Relaxed structures: Pb2CdSnTe4

In Pb2CdSnTe4, every Te atom was replaced by S or Se. Each began in the structure of Pb2CdSnTe4, and the atoms and the lattice relaxed within its symmetry.

Pb2CdSnTe4 (Cmmm), unstable to distortion according to a learned potential, relaxed in PBEsol (GPAW):
{"group": "Cmmm", "cell": {"a": 8.862, "b": 12.57, "c": 4.464}, "sites": [["Cd", "2c", 0, 0.5, 0.5], ["Pb", "4e", 0.25, 0.25, 0], ["Sn", "2d", 0, 0, 0.5], ["Te", "4g", 0.2401, 0.5, 0], ["Te", "4j", 0, 0.2552, 0.5]]}

Pb2CdSnS4 (Cmmm), unstable to distortion according to a learned potential, relaxed in PBEsol (GPAW):
{"group": "Cmmm", "cell": {"a": 8.113, "b": 11.48, "c": 4.068}, "sites": [["Cd", "2c", 0, 0.5, 0.5], ["Pb", "4e", 0.25, 0.25, 0], ["S", "4g", 0.2379, 0.5, 0], ["S", "4j", 0, 0.2564, 0.5], ["Sn", "2d", 0, 0, 0.5]]}

Pb2CdSnSe4 (Cmmm), unstable to distortion according to a learned potential, relaxed in PBEsol (GPAW):
{"group": "Cmmm", "cell": {"a": 8.402, "b": 11.894, "c": 4.217}, "sites": [["Cd", "2c", 0, 0.5, 0.5], ["Pb", "4e", 0.25, 0.25, 0], ["Se", "4g", 0.2384, 0.5, 0], ["Se", "4j", 0, 0.2561, 0.5], ["Sn", "2d", 0, 0, 0.5]]}
